Computed properties of AlB3N2AsP (Cm)

This crystal was modelled from AlB3N2P2 (Imm2; itself made from BN by substitution) by replacing 50% of the P by As in an ordered pattern.

How was it computed?
We optimised the atoms and lattice with plane-wave r2SCAN in VASP, keeping the symmetry. For comparison we relaxed it with PBE (VASP) and the machine-learned potential PET-OMat-S.

Computing times, on virtual CPUs of a shared server
Method | k-points | One run
r2SCAN (VASP) | 12×12×12 | not given
r2SCAN (GPAW) | 12×12×12 | 46 min on 8 CPUs
PBE (VASP) | 12×12×12 | not given
SCAN (VASP) | 12×12×12 | not given
PET-OMat-S | n/a | under 1 s on 1 CPU
One run is the wall time to compute the 8-atom cell from scratch, at fixed geometry with those k-points, plus any analysis of its bands, orbitals and charges, which differs between methods.

A machine-learned potential finds that this structure, once disturbed, distorts and gains at least 56 meV per atom. The formation energy's elemental references include orthorhombic P.

What does the calculation predict?
Method | Band gap (eV) | Formation energy (eV/atom) | Volume per atom (Å³) | Harmonic-mean electron mass (m_e)
r2SCAN | 0.49 | −0.240 | 14.75 | 0.948
PBE | 0.18 | −0.137 | 15.39 | n/a
PET-OMat-S | n/a | −0.138 | 15.74 | n/a

In r2SCAN the gap is indirect; the valence edge is mainly B p and As p. The tight-binding model GFN1-xTB has no result, as it relaxes the crystal to another structure.

What is known of its stability?
At 0 K, PET-OMat-S finds it unstable against strain.

Where are the atoms?
The crystal is monoclinic (Cm). Its primitive cell in POSCAR format:
AlB3N2AsP
1.0
-3.0323 0 0
0 -0.0101 -4.9525
1.5162 -7.8643 -2.491
B N Al As P
3 2 1 1 1
Direct
0.2474 0.769 0.4949
0.9961 0.3401 0.9922
0.7672 0.2394 0.5343
0.9963 0.6277 0.9927
0.4959 0.195 0.9917
0.4931 0.8268 0.9862
0.6973 0.6389 0.3947
0.3067 0.0297 0.6133